Computed properties of MoTi4V2N7 (R3m)

This crystal was modelled from ZrTi4V2N7 (R3m; itself made from TiN by substitution) by replacing Zr by Mo.

We optimised the atoms and lattice with plane-wave PBE, keeping the symmetry. For comparison we relaxed it with the machine-learned potential SevenNet-l3i5.

Computing times, on virtual CPUs of a shared Intel Xeon (Granite Rapids) server
Method | k-points | One run
PBE | 11×11×11 | 1.9 min on 4 CPUs
r2SCAN | 11×11×11 | 4.2 min on 4 CPUs
SevenNet-l3i5 | n/a | 1.7 s on 1 CPU
One run is the wall time to compute the 14-atom cell from scratch, at fixed geometry with those k-points, plus any analysis of its bands, orbitals and charges, which differs between methods.

A machine-learned potential finds that this structure, once disturbed, distorts and gains at least 14 meV per atom. The density of states is a broadened average over interpolated bands, and can be 20% or more from the value at the Fermi level itself.

The crystal is trigonal (R3m). Its primitive cell in extended XYZ format, in Å:
14
Lattice="1.4865 -2.5747 0 1.4865 2.5747 0 -1.4865 0.8582 17.1914" pbc="T T T"
N 0 1.716 16.027
N 1.486 0.858 13.586
N 0 0 10.885
N 1.486 -0.858 8.465
N 1.486 0.858 6.116
N 0 0 3.769
N 1.486 -0.858 1.323
Ti 0 0 0.056
Ti 0 0 14.831
Ti 1.486 0.858 9.645
Ti 1.486 0.858 2.575
V 0 0 7.329
V 1.486 -0.858 4.896
Mo 0 1.716 12.241

At 0 K, SevenNet-l3i5 finds it unstable, with imaginary vibration at the zone centre (down to 45i cm⁻¹).

Formation energy (eV/atom): PBE gives −1.274, SevenNet-l3i5 gives −1.328
Volume per atom (Å³): PBE gives 9.40, SevenNet-l3i5 gives 9.48
Density of states within 0.4 eV of E_F (states/eV per atom): PBE gives 0.54

It has no band gap in PBE, and the states at the Fermi level are mainly V d and Ti d. The tight-binding model GFN1-xTB has no result, as it relaxes the crystal to another structure.